Relaxed structures: Ga5Al3Sb8

In Ga5Al3Sb8, every Sb atom was replaced by N, P, As or Bi. Each began in the structure of Ga5Al3Sb8, and the atoms and the lattice relaxed within its symmetry.

Ga5Al3Sb8 (R3m), relaxed in r2SCAN (VASP):
{"group": "R3m", "cell": {"a": 4.354, "c": 85.194}, "sites": [["Al", "3a", 0, 0, 0.1247], ["Al", "3a", 0, 0, 0.5], ["Al", "3a", 0, 0, 0.8753], ["Ga", "3a", 0, 0, 0], ["Ga", "3a", 0, 0, 0.2504], ["Ga", "3a", 0, 0, 0.3749], ["Ga", "3a", 0, 0, 0.6252], ["Ga", "3a", 0, 0, 0.7496], ["Sb", "3a", 0, 0, 0.0933], ["Sb", "3a", 0, 0, 0.2191], ["Sb", "3a", 0, 0, 0.3437], ["Sb", "3a", 0, 0, 0.4686], ["Sb", "3a", 0, 0, 0.594], ["Sb", "3a", 0, 0, 0.7185], ["Sb", "3a", 0, 0, 0.8439], ["Sb", "3a", 0, 0, 0.9688]]}

Ga5Al3Sb8 (R3m), relaxed in PBEsol (VASP):
{"group": "R3m", "cell": {"a": 4.342, "c": 84.888}, "sites": [["Al", "3a", 0, 0, 0.1246], ["Al", "3a", 0, 0, 0.5], ["Al", "3a", 0, 0, 0.8754], ["Ga", "3a", 0, 0, 0], ["Ga", "3a", 0, 0, 0.2505], ["Ga", "3a", 0, 0, 0.3748], ["Ga", "3a", 0, 0, 0.6253], ["Ga", "3a", 0, 0, 0.7495], ["Sb", "3a", 0, 0, 0.0932], ["Sb", "3a", 0, 0, 0.2192], ["Sb", "3a", 0, 0, 0.3436], ["Sb", "3a", 0, 0, 0.4685], ["Sb", "3a", 0, 0, 0.5941], ["Sb", "3a", 0, 0, 0.7184], ["Sb", "3a", 0, 0, 0.8439], ["Sb", "3a", 0, 0, 0.9689]]}

Ga5Al3N8 (R3m), relaxed in r2SCAN (VASP):
{"group": "R3m", "cell": {"a": 3.149, "c": 61.758}, "sites": [["Al", "3a", 0, 0, 0.1261], ["Al", "3a", 0, 0, 0.5001], ["Al", "3a", 0, 0, 0.8739], ["Ga", "3a", 0, 0, 0.2487], ["Ga", "3a", 0, 0, 0.3756], ["Ga", "3a", 0, 0, 0.6243], ["Ga", "3a", 0, 0, 0.7514], ["Ga", "3a", 0, 0, 0], ["N", "3a", 0, 0, 0.0316], ["N", "3a", 0, 0, 0.1568], ["N", "3a", 0, 0, 0.2802], ["N", "3a", 0, 0, 0.4072], ["N", "3a", 0, 0, 0.5307], ["N", "3a", 0, 0, 0.6559], ["N", "3a", 0, 0, 0.7832], ["N", "3a", 0, 0, 0.9044]]}

Ga5Al3P8 (R3m), relaxed in PBEsol (VASP):
{"group": "R3m", "cell": {"a": 3.854, "c": 75.511}, "sites": [["Al", "3a", 0, 0, 0.1247], ["Al", "3a", 0, 0, 0.5], ["Al", "3a", 0, 0, 0.8752], ["Ga", "3a", 0, 0, 0], ["Ga", "3a", 0, 0, 0.2503], ["Ga", "3a", 0, 0, 0.3749], ["Ga", "3a", 0, 0, 0.6252], ["Ga", "3a", 0, 0, 0.7497], ["P", "3a", 0, 0, 0.0934], ["P", "3a", 0, 0, 0.2191], ["P", "3a", 0, 0, 0.3437], ["P", "3a", 0, 0, 0.4686], ["P", "3a", 0, 0, 0.594], ["P", "3a", 0, 0, 0.7185], ["P", "3a", 0, 0, 0.8439], ["P", "3a", 0, 0, 0.9688]]}

Ga5Al3As8 (R3m), relaxed in r2SCAN (VASP):
{"group": "R3m", "cell": {"a": 4.012, "c": 78.568}, "sites": [["Al", "3a", 0, 0, 0.1249], ["Al", "3a", 0, 0, 0.5], ["Al", "3a", 0, 0, 0.875], ["As", "3a", 0, 0, 0.0312], ["As", "3a", 0, 0, 0.1562], ["As", "3a", 0, 0, 0.2813], ["As", "3a", 0, 0, 0.4062], ["As", "3a", 0, 0, 0.5313], ["As", "3a", 0, 0, 0.6563], ["As", "3a", 0, 0, 0.7812], ["As", "3a", 0, 0, 0.9063], ["Ga", "3a", 0, 0, 0.2501], ["Ga", "3a", 0, 0, 0.375], ["Ga", "3a", 0, 0, 0.625], ["Ga", "3a", 0, 0, 0.7499], ["Ga", "3a", 0, 0, 0]]}

Ga5Al3As8 (R3m), relaxed in PBEsol (VASP):
{"group": "R3m", "cell": {"a": 4.011, "c": 78.538}, "sites": [["Al", "3a", 0, 0, 0.1249], ["Al", "3a", 0, 0, 0.5], ["Al", "3a", 0, 0, 0.8752], ["As", "3a", 0, 0, 0.0936], ["As", "3a", 0, 0, 0.2189], ["As", "3a", 0, 0, 0.3437], ["As", "3a", 0, 0, 0.4687], ["As", "3a", 0, 0, 0.5939], ["As", "3a", 0, 0, 0.7186], ["As", "3a", 0, 0, 0.8438], ["As", "3a", 0, 0, 0.9688], ["Ga", "3a", 0, 0, 0], ["Ga", "3a", 0, 0, 0.2502], ["Ga", "3a", 0, 0, 0.3749], ["Ga", "3a", 0, 0, 0.6251], ["Ga", "3a", 0, 0, 0.7498]]}

Ga5Al3Bi8 (R3m), relaxed in PBEsol (VASP):
{"group": "R3m", "cell": {"a": 4.498, "c": 87.212}, "sites": [["Al", "3a", 0, 0, 0.1247], ["Al", "3a", 0, 0, 0.4999], ["Al", "3a", 0, 0, 0.8752], ["Bi", "3a", 0, 0, 0.0313], ["Bi", "3a", 0, 0, 0.1562], ["Bi", "3a", 0, 0, 0.2816], ["Bi", "3a", 0, 0, 0.4061], ["Bi", "3a", 0, 0, 0.5315], ["Bi", "3a", 0, 0, 0.6564], ["Bi", "3a", 0, 0, 0.781], ["Bi", "3a", 0, 0, 0.9067], ["Ga", "3a", 0, 0, 0.2502], ["Ga", "3a", 0, 0, 0.3747], ["Ga", "3a", 0, 0, 0.6249], ["Ga", "3a", 0, 0, 0.7495], ["Ga", "3a", 0, 0, 0.9999]]}

Ga5Al3Bi8 (R3m), held on the lattice of Ga5Al3Sb8, relaxed in r2SCAN (VASP):
{"group": "R3m", "cell": {"a": 4.354, "c": 85.195}, "sites": [["Al", "3a", 0, 0, 0.1249], ["Al", "3a", 0, 0, 0.5], ["Al", "3a", 0, 0, 0.8752], ["Bi", "3a", 0, 0, 0.0935], ["Bi", "3a", 0, 0, 0.2189], ["Bi", "3a", 0, 0, 0.3437], ["Bi", "3a", 0, 0, 0.4687], ["Bi", "3a", 0, 0, 0.5938], ["Bi", "3a", 0, 0, 0.7186], ["Bi", "3a", 0, 0, 0.8438], ["Bi", "3a", 0, 0, 0.9688], ["Ga", "3a", 0, 0, 0.0001], ["Ga", "3a", 0, 0, 0.2502], ["Ga", "3a", 0, 0, 0.375], ["Ga", "3a", 0, 0, 0.6251], ["Ga", "3a", 0, 0, 0.7498]]}

Ga5Al3Bi8 (R3m), held on the lattice of Ga5Al3Sb8, relaxed in PBEsol (VASP):
{"group": "R3m", "cell": {"a": 4.342, "c": 84.888}, "sites": [["Al", "3a", 0, 0, 0.1248], ["Al", "3a", 0, 0, 0.5], ["Al", "3a", 0, 0, 0.8753], ["Bi", "3a", 0, 0, 0.0933], ["Bi", "3a", 0, 0, 0.2191], ["Bi", "3a", 0, 0, 0.3437], ["Bi", "3a", 0, 0, 0.4686], ["Bi", "3a", 0, 0, 0.5939], ["Bi", "3a", 0, 0, 0.7184], ["Bi", "3a", 0, 0, 0.8439], ["Bi", "3a", 0, 0, 0.9688], ["Ga", "3a", 0, 0, 0], ["Ga", "3a", 0, 0, 0.2504], ["Ga", "3a", 0, 0, 0.375], ["Ga", "3a", 0, 0, 0.6252], ["Ga", "3a", 0, 0, 0.7497]]}
